Relaxed structures: BaNi2P4

In BaNi2P4, every Ni atom was replaced by Cu, Pt or Au. Each began in the structure of BaNi2P4, and the atoms and the lattice relaxed within its symmetry.

BaNi2P4 (Immm), relaxed in r2SCAN (our DFT code):
{"group": "Immm", "cell": {"a": 5.805, "b": 6.389, "c": 6.624}, "sites": [["Ba", "2a", 0, 0, 0], ["Ni", "4f", 0.23, 0.5, 0], ["P", "4h", 0, 0.2494, 0.5], ["P", "4j", 0, 0.5, 0.261]]}

BaNi2P4 (Immm), relaxed in PBEsol (our DFT code):
{"group": "Immm", "cell": {"a": 5.736, "b": 6.36, "c": 6.588}, "sites": [["Ba", "2a", 0, 0, 0], ["Ni", "4f", 0.2319, 0.5, 0], ["P", "4h", 0, 0.2497, 0.5], ["P", "4j", 0, 0.5, 0.2611]]}

BaNi2P4 (Immm), relaxed in AM05 (VASP):
{"group": "Immm", "cell": {"a": 5.726, "b": 6.364, "c": 6.585}, "sites": [["Ba", "2a", 0, 0, 0], ["Ni", "4f", 0.2326, 0.5, 0], ["P", "4h", 0, 0.2508, 0.5], ["P", "4j", 0, 0.5, 0.2615]]}

BaNi2P4 (Immm), relaxed in rMS-RPBEl (VASP):
{"group": "Immm", "cell": {"a": 5.816, "b": 6.39, "c": 6.652}, "sites": [["Ba", "2a", 0, 0, 0], ["Ni", "4f", 0.2289, 0.5, 0], ["P", "4h", 0, 0.2505, 0.5], ["P", "4j", 0, 0.5, 0.2631]]}

BaNi2P4 (Immm), relaxed in r2SCAN+SOC (our DFT code):
{"group": "Immm", "cell": {"a": 5.807, "b": 6.392, "c": 6.622}, "sites": [["Ba", "2a", 0, 0, 0], ["Ni", "4f", 0.2301, 0.5, 0], ["P", "4h", 0, 0.2495, 0.5], ["P", "4j", 0, 0.5, 0.2609]]}

BaNi2P4 (Immm), relaxed in HSE06 (our DFT code):
{"group": "Immm", "cell": {"a": 5.788, "b": 6.362, "c": 6.621}, "sites": [["Ba", "2a", 0, 0, 0], ["Ni", "4f", 0.2259, 0.5, 0], ["P", "4h", 0, 0.2511, 0.5], ["P", "4j", 0, 0.5, 0.2628]]}

BaNi2P4 (Immm), relaxed in vdW-DF-cx (SIESTA):
{"group": "Immm", "cell": {"a": 5.805, "b": 6.389, "c": 6.646}, "sites": [["Ba", "2a", 0, 0, 0], ["Ni", "4f", 0.2298, 0.5, 0], ["P", "4h", 0, 0.2478, 0.5], ["P", "4j", 0, 0.5, 0.2613]]}

BaCu2P4 (started in I4/mmm), relaxed in rMS-RPBEl (VASP):
{"group": "Immm", "cell": {"a": 6.053, "b": 6.655, "c": 6.657}, "sites": [["Ba", "2a", 0, 0, 0], ["Cu", "4f", 0.2493, 0.5, 0], ["P", "4h", 0, 0.2622, 0.5], ["P", "4j", 0, 0.5, 0.2629]]}

BaCu2P4 (I4/mmm), relaxed in r2SCAN+SOC (our DFT code):
{"group": "I4/mmm", "cell": {"a": 6.62, "c": 6.055}, "sites": [["Ba", "2a", 0, 0, 0], ["Cu", "4d", 0, 0.5, 0.25], ["P", "8j", 0, 0.2391, 0.5]]}

BaCu2P4 (I4/mmm), relaxed in HSE06 (our DFT code):
{"group": "I4/mmm", "cell": {"a": 6.679, "c": 6.008}, "sites": [["Ba", "2a", 0, 0, 0], ["Cu", "4d", 0, 0.5, 0.25], ["P", "8j", 0, 0.2351, 0.5]]}

BaPt2P4 (Immm), relaxed in PBEsol (our DFT code):
{"group": "Immm", "cell": {"a": 6.343, "b": 6.374, "c": 6.758}, "sites": [["Ba", "2a", 0, 0, 0], ["P", "4h", 0, 0.2453, 0.5], ["P", "4j", 0, 0.5, 0.2743], ["Pt", "4f", 0.2216, 0.5, 0]]}

BaPt2P4 (Immm), relaxed in rMS-RPBEl (VASP):
{"group": "Immm", "cell": {"a": 6.373, "b": 6.402, "c": 6.8}, "sites": [["Ba", "2a", 0, 0, 0], ["P", "4h", 0, 0.2461, 0.5], ["P", "4j", 0, 0.5, 0.275], ["Pt", "4f", 0.2203, 0.5, 0]]}

BaPt2P4 (Immm), relaxed in r2SCAN+SOC (our DFT code):
{"group": "Immm", "cell": {"a": 6.372, "b": 6.416, "c": 6.789}, "sites": [["Ba", "2a", 0, 0, 0], ["P", "4h", 0, 0.2467, 0.5], ["P", "4j", 0, 0.5, 0.2737], ["Pt", "4f", 0.2213, 0.5, 0]]}

BaPt2P4 (Immm), relaxed in HSE06 (our DFT code):
{"group": "Immm", "cell": {"a": 6.355, "b": 6.402, "c": 6.781}, "sites": [["Ba", "2a", 0, 0, 0], ["P", "4h", 0, 0.2485, 0.5], ["P", "4j", 0, 0.5, 0.2746], ["Pt", "4f", 0.2199, 0.5, 0]]}

BaAu2P4 (I4/mmm), relaxed in PBEsol (our DFT code) (doubtful: two programs disagree under PBEsol):
{"group": "I4/mmm", "cell": {"a": 6.397, "c": 7.257}, "sites": [["Au", "4d", 0, 0.5, 0.25], ["Ba", "2a", 0, 0, 0], ["P", "8j", 0, 0.2473, 0.5]]}

BaAu2P4 (I4/mmm), relaxed in AM05 (VASP):
{"group": "I4/mmm", "cell": {"a": 6.398, "c": 7.247}, "sites": [["Au", "4d", 0, 0.5, 0.25], ["Ba", "2a", 0, 0, 0], ["P", "8j", 0, 0.247, 0.5]]}

BaAu2P4 (I4/mmm), relaxed in rMS-RPBEl (VASP):
{"group": "I4/mmm", "cell": {"a": 6.46, "c": 7.279}, "sites": [["Au", "4d", 0, 0.5, 0.25], ["Ba", "2a", 0, 0, 0], ["P", "8j", 0, 0.2454, 0.5]]}

BaAu2P4 (I4/mmm), relaxed in r2SCAN+SOC (our DFT code):
{"group": "I4/mmm", "cell": {"a": 6.459, "c": 7.24}, "sites": [["Au", "4d", 0, 0.5, 0.25], ["Ba", "2a", 0, 0, 0], ["P", "8j", 0, 0.2453, 0.5]]}

BaAu2P4 (I4/mmm), relaxed in HSE06 (our DFT code):
{"group": "I4/mmm", "cell": {"a": 6.434, "c": 7.319}, "sites": [["Au", "4d", 0, 0.5, 0.25], ["Ba", "2a", 0, 0, 0], ["P", "8j", 0, 0.2456, 0.5]]}

BaAu2P4 (I4/mmm), relaxed in vdW-DF-cx (SIESTA):
{"group": "I4/mmm", "cell": {"a": 6.482, "c": 7.275}, "sites": [["Au", "4d", 0, 0.5, 0.25], ["Ba", "2a", 0, 0, 0], ["P", "8j", 0, 0.2458, 0.5]]}

BaAu2P4 (Immm), held on the lattice of BaNi2P4, relaxed in r2SCAN (our DFT code):
{"group": "Immm", "cell": {"a": 5.806, "b": 6.389, "c": 6.623}, "sites": [["Au", "4f", 0.241, 0.5, 0], ["Ba", "2a", 0, 0, 0], ["P", "4h", 0, 0.2706, 0.5], ["P", "4j", 0, 0.5, 0.2781]]}

BaAu2P4 (Immm), held on the lattice of BaNi2P4, relaxed in PBEsol (our DFT code):
{"group": "Immm", "cell": {"a": 5.737, "b": 6.36, "c": 6.588}, "sites": [["Au", "4f", 0.2446, 0.5, 0], ["Ba", "2a", 0, 0, 0], ["P", "4h", 0, 0.2734, 0.5], ["P", "4j", 0, 0.5, 0.275]]}

BaAu2P4 (Immm), held on the lattice of BaNi2P4, relaxed in rMS-RPBEl (VASP):
{"group": "Immm", "cell": {"a": 5.817, "b": 6.388, "c": 6.655}, "sites": [["Au", "4f", 0.2384, 0.5, 0], ["Ba", "2a", 0, 0, 0], ["P", "4h", 0, 0.2686, 0.5], ["P", "4j", 0, 0.5, 0.2796]]}

BaAu2P4 (Immm), held on the lattice of BaNi2P4, relaxed in r2SCAN+SOC (our DFT code):
{"group": "Immm", "cell": {"a": 5.807, "b": 6.392, "c": 6.622}, "sites": [["Au", "4f", 0.24, 0.5, 0], ["Ba", "2a", 0, 0, 0], ["P", "4h", 0, 0.2692, 0.5], ["P", "4j", 0, 0.5, 0.2786]]}

BaAu2P4 (Immm), held on the lattice of BaNi2P4, relaxed in HSE06 (our DFT code):
{"group": "Immm", "cell": {"a": 5.79, "b": 6.359, "c": 6.619}, "sites": [["Au", "4f", 0.2386, 0.5, 0], ["Ba", "2a", 0, 0, 0], ["P", "4h", 0, 0.269, 0.5], ["P", "4j", 0, 0.5, 0.2799]]}
